Computed properties of Ta2Nb2SeS11 (Pm)

Ta2Nb2SeS11 was built from TaSe3 (P21/m) by replacing 91.7% of the Se by S in an ordered pattern, then replacing 50% of the Ta by Nb in an ordered pattern.

Method
The geometry is from r2SCAN+D3(BJ) (VASP, 450 eV cutoff) under symmetry constraints. Single-point runs followed with the hybrid N12-SX (VASP). Values from rev-vdW-DF2 (VASP) follow a separate relaxation.

Computing times, on virtual CPUs of a shared Intel Xeon server
Method | k-points | One run
r2SCAN+D3(BJ) (VASP) | 4×10×4 | 3.8 min on 8 CPUs
rev-vdW-DF2 (VASP) | 4×10×4 | 3.3 min on 8 CPUs
MVS (VASP) | 4×10×4 | 3.8 min on 6 CPUs
r2SCAN+rVV10 (VASP) | 4×10×4 | 6.4 min on 6 CPUs
HSE06+D3(BJ) (VASP) | 4×10×4 | 95 min on 16 CPUs
N12-SX (VASP) | 2×5×2 | 15 min on 16 CPUs
One run is the wall time to compute the 16-atom cell from scratch, at fixed geometry with those k-points, plus any analysis of its bands, orbitals and charges, which differs between methods. HSE06+D3(BJ) (VASP) takes its exact exchange from every second k-point along each axis.

The formation energy's elemental references include the S8 molecule. Optical values are for the mean permittivity over polarisations, from direct transitions, broadened by 0.1 eV or more, and lack excitons, local fields and phonons. They have a k-mesh of their own (6×14×6), which can leave them a few per cent off. The onset of absorption is not the band gap. In tests on known crystals, it was typically 23% too low in PBEsol and 8% too low in r2SCAN. N12-SX is a screened hybrid of the Minnesota family, on a nonseparable gradient form that was fitted to molecules and solids.

Structure
The crystal is monoclinic, Pm (No. 6), with a = 9.465 Å, b = 3.393 Å, c = 9.798 Å, β = 106.8°. Its sites are S 1b (0.119, 1/2, 0.602), 1a (0.883, 0, 0.400), 1b (0.432, 1/2, 0.085), 1a (0.570, 0, 0.907), 1b (0.584, 1/2, 0.365), 1a (0.408, 0, 0.627), 1a (0.254, 0, 0.389), 1b (0.798, 1/2, 0.129), 1a (0.208, 0, 0.872), 1b (0.927, 1/2, 0.847), 1a (0.080, 0, 0.159); Se 1b (0.735, 1/2, 0.618); Ta 1b (0.048, 1/2, 0.328), 1b (0.373, 1/2, 0.805); Nb 1a (0.956, 0, 0.676), 1a (0.628, 0, 0.192).

Properties
Property | r2SCAN+D3(BJ) | N12-SX | rev-vdW-DF2
Band gap (eV) | 0.06 | 0.37 | 0.00
Formation energy (eV/atom) | −1.009 | n/a | −0.974
Volume per atom (Å³) | 18.83 | n/a | 18.83
Onset of strong absorption (10 per μm), in eV | 1.34 | n/a | n/a
Reflectance at 589 nm (%) | 42.3 | n/a | 46.2
Refractive index at 589 nm | 4.41 | n/a | 4.47